Relaxed structures: Sb2AsS2

The amount of Ga in Sb2AsS2 was varied, by putting it in place of one As atom in cells of 50, 30 and 20 atoms. In each cell the atoms and the lattice relaxed.

Ga substituting for As in Sb2AsS2 (C2/m), 10% Ga, relaxed in r2SCAN+rVV10:
50
Lattice="10.9279 0 -0.1472 5.4639 -9.9368 -0.0736 -5.3574 0 -11.3132" pbc="T T T"
S 9.497 -8.002 -10.671
S 4.033 -1.935 -10.597
S 4.044 -6.004 -10.546
S -1.42 -3.933 -10.472
S -1.428 0 -10.512
Sb 7.09 -3.978 -10.394
Sb 7.081 -7.944 -10.318
Sb 1.626 -5.959 -10.32
Sb 1.617 -1.993 -10.245
Sb -3.833 0 -10.054
S 7.368 -6.001 -8.507
S 1.904 -3.936 -8.433
S 7.343 -1.901 -8.408
S 1.852 0 -8.392
S 1.879 -8.036 -8.334
Sb 9.763 -5.959 -7.797
Sb 4.299 -7.932 -7.727
Sb 4.299 -3.978 -7.723
Sb -1.165 -2.005 -7.653
Sb 4.229 0 -7.725
As 9.516 -7.95 -5.98
As 9.461 -3.981 -5.983
As 3.997 -5.956 -5.909
As 4.052 -1.987 -5.906
As -1.208 0 -5.899
As 7.1 -7.96 -5.672
As 1.571 -5.889 -5.657
As 7.035 -4.048 -5.73
As 1.636 -1.977 -5.599
Ga 7.477 0 -5.209
Sb 12.086 -7.798 -3.985
Sb 6.755 -5.985 -3.89
Sb 6.622 -2.139 -3.911
Sb 1.291 -3.952 -3.816
Sb 1.291 0 -3.811
S 9.128 -5.931 -3.115
S 9.047 -2.065 -3.107
S 3.583 -7.872 -3.033
S 3.664 -4.006 -3.042
S 3.673 0 -3.009
Sb 9.373 -3.964 -1.354
Sb 3.909 -5.973 -1.28
Sb 9.377 -7.952 -1.247
Sb 3.913 -1.985 -1.173
Sb 9.346 0 -1.217
S 12.425 -5.917 -0.967
S 6.932 0 -0.958
S 6.959 -7.911 -0.937
S 6.961 -4.02 -0.894
S 1.495 -2.026 -0.864

Ga substituting for As in Sb2AsS2 (C2/m), 10% Ga, relaxed in rVV10:
50
Lattice="11.0467 0 -0.1153 5.5233 -10.1545 -0.0576 -5.4509 0 -11.4725" pbc="T T T"
S 9.6 -8.167 -10.773
S 4.085 -6.128 -10.664
S 4.077 -1.987 -10.715
S -1.439 -4.026 -10.607
S -1.449 0 -10.644
Sb 7.146 -4.066 -10.468
Sb 7.141 -8.117 -10.412
Sb 1.623 -6.088 -10.41
Sb 1.617 -2.037 -10.355
Sb -3.902 0 -10.206
S 7.397 -6.122 -8.562
S 1.873 -4.032 -8.505
S 7.37 -1.952 -8.481
S 1.838 0 -8.471
S 1.846 -8.203 -8.423
Sb 9.853 -6.087 -7.875
Sb 4.322 -8.102 -7.833
Sb 4.33 -4.067 -7.817
Sb -1.201 -2.053 -7.775
Sb 4.274 0 -7.827
As 9.618 -8.126 -6.024
As 4.038 -6.091 -5.963
As 9.562 -4.064 -6.021
As 4.094 -2.029 -5.967
As -1.231 0 -5.99
As 7.077 -4.135 -5.773
As 7.139 -8.138 -5.728
As 1.553 -6.019 -5.715
As 1.616 -2.016 -5.671
Ga 7.513 0 -5.249
Sb 12.194 -7.966 -3.966
Sb 6.805 -6.123 -3.899
Sb 6.67 -2.189 -3.908
Sb 1.281 -4.031 -3.841
Sb 1.285 0 -3.838
S 3.638 -8.056 -3.084
S 9.239 -6.066 -3.149
S 3.716 -4.088 -3.092
S 9.162 -2.098 -3.141
S 3.73 0 -3.066
Sb 9.465 -8.127 -1.262
Sb 3.945 -6.105 -1.285
Sb 9.468 -4.049 -1.342
Sb 3.942 -2.028 -1.204
Sb 9.434 0 -1.249
S 7.003 -8.092 -0.934
S 12.534 -6.05 -0.947
S 7.01 -4.105 -0.89
S 1.48 -2.062 -0.877
S 6.979 0 -0.948

Ga substituting for As in Sb2AsS2 (C2/m), 16.7% Ga, relaxed in r2SCAN+rVV10:
30
Lattice="5.4748 -5.972 -0.0888 -5.4748 -5.972 0.0888 -5.3363 0 -11.2733" pbc="T T T"
S -1.411 -7.968 -10.46
S -1.411 -3.976 -10.46
S -6.867 -5.972 -10.387
Sb -3.825 -7.987 -10.168
Sb -3.825 -3.957 -10.168
Sb -9.286 -5.972 -10.015
S -3.54 -10.005 -8.259
S -3.576 -5.972 -8.308
S -3.54 -1.939 -8.259
Sb -6.59 -7.981 -7.573
Sb -1.211 -5.972 -7.636
Sb -6.59 -3.963 -7.573
As -1.402 -7.974 -5.819
As -6.68 -5.972 -5.827
As -1.402 -3.97 -5.819
As -3.827 -7.939 -5.559
As -3.827 -4.005 -5.559
Ga 2.023 -5.972 -5.16
Sb 1.15 -8.084 -3.838
Sb -4.18 -5.972 -3.782
Sb 1.15 -3.86 -3.838
S -1.903 -9.971 -2.933
S -1.801 -5.972 -2.94
S -1.903 -1.973 -2.933
Sb 3.874 -5.972 -1.243
Sb -1.569 -7.967 -1.125
Sb -1.569 -3.977 -1.125
S -3.983 -7.951 -0.751
S 1.461 -5.972 -0.829
S -3.983 -3.993 -0.751

Ga substituting for As in Sb2AsS2 (C2/m), 16.7% Ga, relaxed in rVV10:
30
Lattice="5.5345 -6.1045 -0.0723 -5.5345 -6.1045 0.0723 -5.4311 0 -11.435" pbc="T T T"
S -1.428 -8.146 -10.594
S -1.428 -4.063 -10.594
S -6.95 -6.105 -10.535
Sb -3.885 -8.161 -10.292
Sb -3.885 -4.048 -10.292
Sb -9.414 -6.105 -10.162
S -3.636 -10.226 -8.355
S -3.655 -6.105 -8.402
S -3.636 -1.983 -8.355
Sb -1.23 -6.105 -7.754
Sb -6.689 -8.157 -7.708
Sb -6.689 -4.052 -7.708
As -1.419 -8.15 -5.897
As -6.764 -6.105 -5.924
As -1.419 -4.059 -5.897
As -3.905 -8.113 -5.643
As -3.905 -4.096 -5.643
Ga 1.994 -6.105 -5.216
Sb 1.142 -8.272 -3.853
Sb 1.142 -3.937 -3.853
Sb -4.245 -6.105 -3.822
S -1.906 -10.19 -3.004
S -1.803 -6.105 -3.009
S -1.906 -2.019 -3.004
Sb 3.908 -6.105 -1.271
Sb -1.597 -8.141 -1.164
Sb -1.597 -4.068 -1.164
S -4.056 -8.128 -0.782
S 1.453 -6.105 -0.842
S -4.056 -4.081 -0.782

Ga substituting for As in Sb2AsS2 (C2/m), 25% Ga, relaxed in r2SCAN+rVV10:
20
Lattice="-5.469 -1.9637 0.0786 0.0666 -8.0336 0.0098 -0.13 1.9969 11.3354" pbc="T T T"
S -1.537 -6.066 0.91
S -1.539 -1.926 0.922
Sb -3.975 -5.998 0.978
Sb -3.917 -2.004 1.448
S -3.622 -3.905 3.14
S -3.683 -8.159 3.213
Sb -1.329 0.066 3.631
Sb -1.181 -3.983 3.697
As -1.218 -1.928 5.413
As -1.486 -5.998 5.504
As -3.913 -5.999 5.779
Ga -3.486 -1.956 6.221
Sb -4.417 -7.928 7.538
Sb -4.397 -4.052 7.516
S -1.95 -4.003 8.385
S -2.07 -0.041 8.419
Sb -1.735 -2.048 10.019
Sb -1.648 -6.028 10.359
S -4.088 -5.956 10.589
S -4.133 -2.093 10.559

Ga substituting for As in Sb2AsS2 (C2/m), 25% Ga, relaxed in rVV10:
20
Lattice="-5.5237 -1.9695 0.0591 0.1121 -8.1819 0.0233 -0.0936 2.0159 11.4785" pbc="T T T"
S -1.482 -6.131 0.911
S -1.511 -1.992 0.914
Sb -3.963 -6.114 1.06
Sb -3.94 -2.051 1.413
S -3.677 -8.28 3.225
S -3.664 -3.977 3.187
Sb -1.169 -4.04 3.72
Sb -1.319 0.091 3.653
As -1.186 -1.942 5.472
As -1.443 -6.092 5.581
As -3.932 -6.109 5.844
Ga -3.51 -2.007 6.308
Sb -4.417 -8.073 7.656
Sb -4.375 -4.155 7.672
S -1.884 -4.099 8.485
S -2.047 -0.023 8.487
Sb -1.706 -2.033 10.204
Sb -1.597 -6.104 10.4
S -4.074 -6.08 10.73
S -4.155 -2.143 10.688
